Relaxed structures: HgGeO3

In HgGeO3, every Ge atom was replaced by Si or Pb. Each began in the structure of HgGeO3, and the atoms and the lattice relaxed within its symmetry.

HgGeO3 (R32), relaxed in r2SCAN (VASP):
{"group": "R32", "cell": {"a": 5.508, "c": 13.44}, "sites": [["Ge", "6c", 0, 0, 0.1049], ["Hg", "6c", 0, 0, 0.3788], ["O", "9d", 0, 0.7515, 0], ["O", "9e", 0, 0.3785, 0.5]]}

HgGeO3 (R32), relaxed in PBE+D3 (CP2K):
{"group": "R32", "cell": {"a": 5.589, "c": 13.616}, "sites": [["Ge", "6c", 0, 0, 0.1059], ["Hg", "6c", 0, 0, 0.3777], ["O", "9d", 0, 0.7503, 0], ["O", "9e", 0, 0.3717, 0.5]]}

HgSiO3 (R32), unstable to distortion according to a learned potential, relaxed in PBE (VASP):
{"group": "R32", "cell": {"a": 5.408, "c": 13.085}, "sites": [["Hg", "6c", 0, 0, 0.3814], ["O", "9d", 0, 0.7606, 0], ["O", "9e", 0, 0.4035, 0.5], ["Si", "6c", 0, 0, 0.1035]]}

HgSiO3 (R32), unstable to distortion according to a learned potential, relaxed in PBE+D3 (CP2K):
{"group": "R32", "cell": {"a": 5.4, "c": 13.025}, "sites": [["Hg", "6c", 0, 0, 0.3823], ["O", "9d", 0, 0.7604, 0], ["O", "9e", 0, 0.4027, 0.5], ["Si", "6c", 0, 0, 0.1037]]}

HgPbO3 (R32), relaxed in PBE (VASP):
{"group": "R32", "cell": {"a": 5.903, "c": 15.183}, "sites": [["Hg", "6c", 0, 0, 0.3823], ["O", "9d", 0, 0.726, 0], ["O", "9e", 0, 0.3204, 0.5], ["Pb", "6c", 0, 0, 0.1074]]}

HgPbO3 (R32), relaxed in PBE+D3 (CP2K):
{"group": "R32", "cell": {"a": 5.928, "c": 14.992}, "sites": [["Hg", "6c", 0, 0, 0.3781], ["O", "9d", 0, 0.7256, 0], ["O", "9e", 0, 0.316, 0.5], ["Pb", "6c", 0, 0, 0.1096]]}

HgPbO3 (R32), held on the lattice of HgGeO3, relaxed in r2SCAN (VASP):
{"group": "R32", "cell": {"a": 5.507, "c": 13.44}, "sites": [["Hg", "6c", 0, 0, 0.3649], ["O", "9d", 0, 0.7353, 0], ["O", "9e", 0, 0.2932, 0.5], ["Pb", "6c", 0, 0, 0.1186]]}

HgPbO3 (R32), held on the lattice of HgGeO3, relaxed in PBE (VASP):
{"group": "R32", "cell": {"a": 5.576, "c": 13.676}, "sites": [["Hg", "6c", 0, 0, 0.3676], ["O", "9d", 0, 0.7334, 0], ["O", "9e", 0, 0.2949, 0.5], ["Pb", "6c", 0, 0, 0.1174]]}

HgPbO3 (R32), held on the lattice of HgGeO3, relaxed in PBE+D3 (CP2K):
{"group": "R32", "cell": {"a": 5.589, "c": 13.616}, "sites": [["Hg", "6c", 0, 0, 0.3662], ["O", "9d", 0, 0.7325, 0], ["O", "9e", 0, 0.2918, 0.5], ["Pb", "6c", 0, 0, 0.1186]]}
